MgRh4ZnGa2 (I-4m2)

This crystal was derived from MgRh4ZnGa2 (P4/mmm) by rearranging the Mg and Ga atoms into a pattern of space group I-4m2.

Method
VASP relaxed the cell in r2SCAN, with PBE PAW potentials (Mg, Zn, Ga_d, Rh_pv), a 450 eV cutoff, Gaussian smearing of 0.1 eV. That geometry also served for SOGGA (VASP). A copy was also relaxed with the machine-learned potential PET-OMat-S.

Computing times, on virtual CPUs of a shared Intel Xeon server
Method | k-points | One run
r2SCAN (VASP) | 6×6×6 | not given
r2SCAN (GPAW) | 6×6×6 | 11 min on 8 CPUs
SOGGA (VASP) | 6×6×6 | not given
PET-OMat-S | n/a | under 1 s on 1 CPU
One run is the wall time to compute the 16-atom cell from scratch, at fixed geometry with those k-points, plus any analysis of its bands, orbitals and charges, which differs between methods.

SOGGA is a GGA for solids, which keeps the gradient expansion to second order. The density of states is a broadened average over interpolated bands, and can be 20% or more from the value at the Fermi level itself.

Structure
data_MgRh4ZnGa2
_symmetry_space_group_name_H-M 'I-4m2'
_symmetry_Int_Tables_number 119
_cell_length_a 6.026
_cell_length_b 6.026
_cell_length_c 12.046
_cell_angle_alpha 90
_cell_angle_beta 90
_cell_angle_gamma 90
loop_
_atom_site_label
_atom_site_fract_x
_atom_site_fract_y
_atom_site_fract_z
Ga1 0 0 0.2431
Zn1 0 0.5 0.0061
Mg1 0 0 0
Ga2 0 0 0.5
Mg2 0 0.5 0.25
Ga3 0.5 0 0.25
Rh1 0.261 0.2504 0.1263

Stability
At 0 K, PET-OMat-S finds no imaginary vibration in a supercell of 64 atoms. In r2SCAN another ordering, of space group P4/mmm, lies 9 meV/atom lower.

Properties
Formation energy (eV/atom): r2SCAN gives −0.701, PET-OMat-S gives −0.634
Volume per atom (Å³): r2SCAN gives 13.67, PET-OMat-S gives 14.12
Bulk modulus (GPa): PET-OMat-S gives 161
Density of states within 0.4 eV of E_F (states/eV per atom): r2SCAN gives 0.29, SOGGA gives 0.33

It has no band gap in r2SCAN, and the states at the Fermi level are mainly Rh d.